Relaxed structures: MgLa6Al

In MgLa6Al, one Mg atom in 4 was replaced by Sn, Au or Pb. All runs used one cell of 32 atoms, in which the atoms and the lattice relaxed.

Sn substituting for Mg in MgLa6Al (P4/mmm), 1 in 4, relaxed in PBEsol:
{"group": "I4/mmm", "cell": {"a": 9.879, "c": 19.794}, "sites": [["Al", "4d", 0, 0.5, 0.25], ["Al", "4e", 0, 0, 0.2478], ["La", "8f", 0.25, 0.25, 0.25], ["La", "8h", 0.2467, 0.2467, 0], ["La", "16n", 0, 0.2477, 0.1265], ["La", "16n", 0, 0.2479, 0.3688], ["Mg", "2b", 0, 0, 0.5], ["Mg", "4c", 0, 0.5, 0], ["Sn", "2a", 0, 0, 0]]}

Au substituting for Mg in MgLa6Al (P4/mmm), 1 in 4, relaxed in PBEsol:
{"group": "I4/mmm", "cell": {"a": 9.826, "c": 19.836}, "sites": [["Al", "4d", 0, 0.5, 0.25], ["Al", "4e", 0, 0, 0.2505], ["Au", "2a", 0, 0, 0], ["La", "8f", 0.25, 0.25, 0.25], ["La", "8h", 0.2369, 0.2369, 0], ["La", "16n", 0, 0.2482, 0.129], ["La", "16n", 0, 0.2491, 0.3716], ["Mg", "2b", 0, 0, 0.5], ["Mg", "4c", 0, 0.5, 0]]}

Pb substituting for Mg in MgLa6Al (P4/mmm), 1 in 4, relaxed in PBEsol:
{"group": "I4/mmm", "cell": {"a": 9.889, "c": 19.817}, "sites": [["Al", "4d", 0, 0.5, 0.25], ["Al", "4e", 0, 0, 0.248], ["La", "8f", 0.25, 0.25, 0.25], ["La", "8h", 0.2484, 0.2484, 0], ["La", "16n", 0, 0.2485, 0.3688], ["La", "16n", 0, 0.2488, 0.1273], ["Mg", "2b", 0, 0, 0.5], ["Mg", "4c", 0, 0.5, 0], ["Pb", "2a", 0, 0, 0]]}
